Relaxed structures: NbS

In NbS, one Nb atom in 18 was replaced by V or Zr. All runs used one cell of 36 atoms, in which the atoms and the lattice relaxed.

NbS (P3m1), relaxed in r2SCAN+D3(BJ):
{"group": "P3m1", "cell": {"a": 3.28, "c": 3.301}, "sites": [["Nb", "1a", 0, 0, 0.9997], ["S", "1b", "1/3", "2/3", 0.5003]]}

V substituting for Nb in NbS (P3m1), 1 in 18, relaxed in r2SCAN:
{"group": "R3m", "cell": {"a": 9.88, "c": 19.812}, "sites": [["Nb", "3a", 0, 0, 0.1666], ["Nb", "3a", 0, 0, 0.3334], ["Nb", "3a", 0, 0, 0.501], ["Nb", "3a", 0, 0, 0.8326], ["Nb", "3a", 0, 0, 0.9998], ["Nb", "18c", 0.0002, 0.3334, 0.6667], ["Nb", "18c", 0.0006, 0.3345, 0.1667], ["S", "9b", 0.2179, 0.1089, 0.7484], ["S", "9b", 0.218, 0.109, 0.5848], ["S", "9b", 0.2218, 0.1109, 0.4168], ["S", "9b", 0.222, 0.444, 0.7501], ["S", "9b", 0.2221, 0.4443, 0.9164], ["S", "9b", 0.2222, 0.4443, 0.5832], ["V", "3a", 0, 0, 0.6669]]}

V substituting for Nb in NbS (P3m1), 1 in 18, relaxed in PBEsol:
{"group": "R3m", "cell": {"a": 9.775, "c": 19.648}, "sites": [["Nb", "3a", 0, 0, 0.0001], ["Nb", "3a", 0, 0, 0.1673], ["Nb", "3a", 0, 0, 0.4994], ["Nb", "3a", 0, 0, 0.6665], ["Nb", "3a", 0, 0, 0.8332], ["Nb", "18c", 0.0003, 0.3333, 0.3334], ["Nb", "18c", 0.0006, 0.3345, 0.8334], ["S", "9b", 0.2175, 0.1088, 0.2516], ["S", "9b", 0.2176, 0.1088, 0.415], ["S", "9b", 0.222, 0.4439, 0.4168], ["S", "9b", 0.222, 0.111, 0.0834], ["S", "9b", 0.2221, 0.4443, 0.5831], ["S", "9b", 0.2222, 0.4444, 0.2499], ["V", "3a", 0, 0, 0.3338]]}

V substituting for Nb in NbS (P3m1), 1 in 18, relaxed in r2SCAN+D3(BJ):
{"group": "R3m", "cell": {"a": 9.821, "c": 19.733}, "sites": [["Nb", "3a", 0, 0, 0.0001], ["Nb", "3a", 0, 0, 0.1675], ["Nb", "3a", 0, 0, 0.4994], ["Nb", "3a", 0, 0, 0.6664], ["Nb", "3a", 0, 0, 0.8332], ["Nb", "18c", 0.0001, 0.3336, 0.0001], ["Nb", "18c", 0.0006, 0.3345, 0.8334], ["S", "9b", 0.2177, 0.1088, 0.4151], ["S", "9b", 0.2177, 0.1089, 0.2515], ["S", "9b", 0.222, 0.111, 0.0834], ["S", "9b", 0.222, 0.444, 0.4167], ["S", "9b", 0.2221, 0.4443, 0.5831], ["S", "9b", 0.2221, 0.4443, 0.2499], ["V", "3a", 0, 0, 0.3336]]}

V substituting for Nb in NbS (P3m1), 1 in 18, relaxed in HSE06:
{"group": "R3m", "cell": {"a": 9.79, "c": 19.672}, "sites": [["Nb", "3a", 0, 0, 0.0002], ["Nb", "3a", 0, 0, 0.1675], ["Nb", "3a", 0, 0, 0.4993], ["Nb", "3a", 0, 0, 0.6664], ["Nb", "3a", 0, 0, 0.8332], ["Nb", "18c", 0.0002, 0.333, 0.3334], ["Nb", "18c", 0.0006, 0.3346, 0.8334], ["S", "9b", 0.2172, 0.1086, 0.4151], ["S", "9b", 0.2173, 0.1086, 0.2515], ["S", "9b", 0.222, 0.4439, 0.4168], ["S", "9b", 0.222, 0.111, 0.0833], ["S", "9b", 0.2221, 0.4442, 0.5831], ["S", "9b", 0.2221, 0.4443, 0.25], ["V", "3a", 0, 0, 0.3334]]}

Zr substituting for Nb in NbS (P3m1), 1 in 18, relaxed in r2SCAN:
{"group": "R3m", "cell": {"a": 9.928, "c": 19.924}, "sites": [["Nb", "3a", 0, 0, 0.1667], ["Nb", "3a", 0, 0, 0.3334], ["Nb", "3a", 0, 0, 0.4995], ["Nb", "3a", 0, 0, 0.8338], ["Nb", "3a", 0, 0, 0], ["Nb", "18c", 0.0001, 0.3357, 0.6667], ["Nb", "18c", 0.0013, 0.3341, 0.8333], ["S", "9b", 0.2205, 0.4409, 0.2497], ["S", "9b", 0.2206, 0.4412, 0.4173], ["S", "9b", 0.2215, 0.1108, 0.2497], ["S", "9b", 0.2218, 0.1109, 0.0829], ["S", "9b", 0.2221, 0.4441, 0.5831], ["S", "9b", 0.2222, 0.1111, 0.4171], ["Zr", "3a", 0, 0, 0.6666]]}

Zr substituting for Nb in NbS (P3m1), 1 in 18, relaxed in PBEsol:
{"group": "R3m", "cell": {"a": 9.821, "c": 19.752}, "sites": [["Nb", "3a", 0, 0, 0.0002], ["Nb", "3a", 0, 0, 0.1662], ["Nb", "3a", 0, 0, 0.5004], ["Nb", "3a", 0, 0, 0.6666], ["Nb", "3a", 0, 0, 0.8333], ["Nb", "18c", 0.0012, 0.334, 0.5], ["Nb", "18c", 0.0022, 0.3334, 0.6667], ["S", "9b", 0.2205, 0.441, 0.9163], ["S", "9b", 0.2206, 0.4413, 0.084], ["S", "9b", 0.2214, 0.1107, 0.9164], ["S", "9b", 0.2219, 0.111, 0.7496], ["S", "9b", 0.222, 0.4441, 0.2498], ["S", "9b", 0.2222, 0.1111, 0.0838], ["Zr", "3a", 0, 0, 0.3333]]}

Zr substituting for Nb in NbS (P3m1), 1 in 18, relaxed in r2SCAN+D3(BJ):
{"group": "R3m", "cell": {"a": 9.869, "c": 19.845}, "sites": [["Nb", "3a", 0, 0, 0], ["Nb", "3a", 0, 0, 0.1667], ["Nb", "3a", 0, 0, 0.3335], ["Nb", "3a", 0, 0, 0.4996], ["Nb", "3a", 0, 0, 0.8337], ["Nb", "18c", 0.0001, 0.3357, 0.6667], ["Nb", "18c", 0.0013, 0.334, 0.8334], ["S", "9b", 0.2205, 0.441, 0.2497], ["S", "9b", 0.2206, 0.4412, 0.4173], ["S", "9b", 0.2214, 0.1107, 0.2497], ["S", "9b", 0.2219, 0.111, 0.0829], ["S", "9b", 0.2221, 0.4441, 0.5832], ["S", "9b", 0.2222, 0.1111, 0.4171], ["Zr", "3a", 0, 0, 0.6666]]}

Zr substituting for Nb in NbS (P3m1), 1 in 18, relaxed in HSE06:
{"group": "R3m", "cell": {"a": 9.84, "c": 19.786}, "sites": [["Nb", "3a", 0, 0, 0], ["Nb", "3a", 0, 0, 0.1667], ["Nb", "3a", 0, 0, 0.3335], ["Nb", "3a", 0, 0, 0.4996], ["Nb", "3a", 0, 0, 0.8336], ["Nb", "18c", 0.0002, 0.3359, 0.6667], ["Nb", "18c", 0.0015, 0.3342, 0.8334], ["S", "9b", 0.2203, 0.4406, 0.2497], ["S", "9b", 0.2205, 0.4409, 0.4173], ["S", "9b", 0.2213, 0.1106, 0.2497], ["S", "9b", 0.2219, 0.1109, 0.0829], ["S", "9b", 0.2221, 0.4441, 0.5831], ["S", "9b", 0.2222, 0.4444, 0.0839], ["Zr", "3a", 0, 0, 0.6666]]}
